Relaxed structures: PdF4

In PdF4, a fraction x of the F atoms was replaced by Cl. Every composition used one cell of 10 atoms with 8 of these sites, and the atoms and the lattice relaxed.

PdF4 (I41md), relaxed in r2SCAN:
{"group": "I4_1md", "cell": {"a": 6.58, "c": 5.826}, "sites": [["F", "8b", 0, 0.2951, 0.007], ["F", "8b", 0, 0.297, 0.484], ["Pd", "4a", 0, 0, 0.0159]]}

PdF4 (I41md), relaxed in r2SCAN+SOC:
{"group": "I4_1md", "cell": {"a": 6.582, "c": 5.825}, "sites": [["F", "8b", 0, 0.2951, 0.007], ["F", "8b", 0, 0.297, 0.484], ["Pd", "4a", 0, 0, 0.0159]]}

Pd2Cl3F5 (Cm), relaxed in PBEsol:
{"group": "Cm", "cell": {"a": 9.407, "b": 6.77, "c": 6.705, "beta": 132.24}, "sites": [["Cl", "2a", 0.1767, 0, 0.447], ["Cl", "2a", 0.245, 0, 0.0023], ["Cl", "2a", 0.2771, 0.5, 0.5213], ["F", "2a", 0.2894, 0.5, 0.0068], ["F", "4b", 0.0015, 0.2973, 0.9732], ["F", "4b", 0.0054, 0.3034, 0.5569], ["Pd", "2a", 0.0019, 0.5, 0.7467], ["Pd", "2a", 0.4958, 0.5, 0.9698]]}

Pd2Cl5F3 (Cm), relaxed in r2SCAN+SOC:
{"group": "Cm", "cell": {"a": 9.585, "b": 7.726, "c": 7.009, "beta": 131.93}, "sites": [["Cl", "2a", 0.1793, 0.5, 0.6825], ["Cl", "4b", 0.0019, 0.1971, 0.2502], ["Cl", "4b", 0.0033, 0.2103, 0.7572], ["F", "2a", 0.1979, 0.5, 0.2438], ["F", "2a", 0.2873, 0, 0.2385], ["F", "2a", 0.3293, 0, 0.8708], ["Pd", "2a", 0.4966, 0, 0.2303], ["Pd", "2a", 0.4993, 0.5, 0.9733]]}

PdCl3F (Cm), relaxed in PBEsol:
{"group": "Cm", "cell": {"a": 9.674, "b": 7.691, "c": 7.055, "beta": 131.98}, "sites": [["Cl", "2a", 0.1809, 0.5, 0.6856], ["Cl", "2a", 0.2965, 0, 0.8044], ["Cl", "4b", 0.0035, 0.1922, 0.2515], ["Cl", "4b", 0.0102, 0.214, 0.7728], ["F", "2a", 0.1997, 0.5, 0.2495], ["F", "2a", 0.2953, 0, 0.2492], ["Pd", "2a", 0.0028, 0, 0.9832], ["Pd", "2a", 0.4973, 0, 0.2334]]}

PdCl3F (Cm), relaxed in r2SCAN+SOC:
{"group": "Cm", "cell": {"a": 9.861, "b": 7.825, "c": 7.19, "beta": 132.87}, "sites": [["Cl", "2a", 0.1857, 0.5, 0.692], ["Cl", "2a", 0.2989, 0, 0.8072], ["Cl", "4b", 0.0055, 0.1958, 0.2506], ["Cl", "4b", 0.006, 0.2095, 0.7711], ["F", "2a", 0.1973, 0.5, 0.2528], ["F", "2a", 0.2935, 0, 0.2422], ["Pd", "2a", 0.0046, 0, 0.9835], ["Pd", "2a", 0.4973, 0, 0.233]]}

PdCl4 (I41md), relaxed in r2SCAN:
{"group": "I4_1md", "cell": {"a": 7.83, "c": 7.462}, "sites": [["Cl", "8b", 0, 0.2927, 0.4786], ["Cl", "8b", 0, 0.3031, 0.0106], ["Pd", "4a", 0, 0, 0.0197]]}

PdCl4 (I41md), relaxed in PBEsol:
{"group": "I4_1md", "cell": {"a": 7.725, "c": 7.301}, "sites": [["Cl", "8b", 0, 0.2883, 0.4807], ["Cl", "8b", 0, 0.3074, 0.0088], ["Pd", "4a", 0, 0, 0.0189]]}

PdCl4 (I41md), relaxed in r2SCAN+SOC:
{"group": "I4_1md", "cell": {"a": 7.823, "c": 7.482}, "sites": [["Cl", "8b", 0, 0.2917, 0.4776], ["Cl", "8b", 0, 0.3032, 0.0113], ["Pd", "4a", 0, 0, 0.0202]]}
